Relaxed structures: GdRh3B

In GdRh3B, every Rh atom was replaced by Ni, Pd or Ag. Each began in the structure of GdRh3B, and the atoms and the lattice relaxed within its symmetry.

GdAg3B (Pm-3m), held on the lattice of GdRh3B, spin-polarized, relaxed in PBEsol (VASP):
{"group": "Pm-3m", "cell": {"a": 4.163}, "sites": [["Ag", "3c", 0, 0.5, 0.5], ["B", "1b", 0.5, 0.5, 0.5], ["Gd", "1a", 0, 0, 0]]}
